LiBiO2 (P4mm)

This crystal was built from AgBiO2 (P4mm; itself made from SnO by substitution) by replacing Ag by Li.

The geometry is from PBE+D3(BJ) (420 eV cutoff) under symmetry constraints. Single-point runs followed with the hybrid HSEsol and r2SCAN.

Computing times, on virtual CPUs of a shared Intel Xeon (Granite Rapids) server
Method | k-points | One run
PBE+D3(BJ) | 8×8×9 | 25 s on 1 CPU
r2SCAN | 8×8×9 | 28 s on 1 CPU
HSEsol | 5×5×5 | 59 s on 1 CPU
One run is the wall time to compute the 4-atom cell from scratch, at fixed geometry with those k-points, plus any analysis of its bands, orbitals and charges, which differs between methods.

Spin-orbit coupling is left out of the properties listed below, though the crystal holds Bi. In PBE+D3(BJ), the conduction edge lies off the points of symmetry and was only roughly located, which at times puts the electron mass 10% or more off. In PBE+D3(BJ), the valence edge lies off the points of symmetry and was only roughly located, which at times puts the hole mass 10% or more off.

Tetragonal, P4mm (No. 99), with a = 3.939 Å, c = 3.571 Å
O 2c (0, 1/2, 0.055)
Li 1a (0, 0, 0.132)
Bi 1b (1/2, 1/2, 0.758)

Li has 4 O at 1.99 Å; Bi has 4 O at 2.24 Å.

At 0 K, PBE+D3(BJ) finds it unstable against strain.

Property | PBE+D3(BJ) | HSEsol | r2SCAN
Band gap (eV) | 1.53 | 2.17 | 1.79
Formation energy (eV/atom) | −1.489 | n/a | n/a
Volume per atom (Å³) | 13.85 | n/a | n/a
Harmonic-mean electron mass (m_e) | 0.498 | n/a | 0.424
Harmonic-mean hole mass (m_e) | 0.73 | n/a | 0.75

In PBE+D3(BJ) the gap is indirect; the valence edge is mainly O p; the conduction edge is mainly Bi p and O p.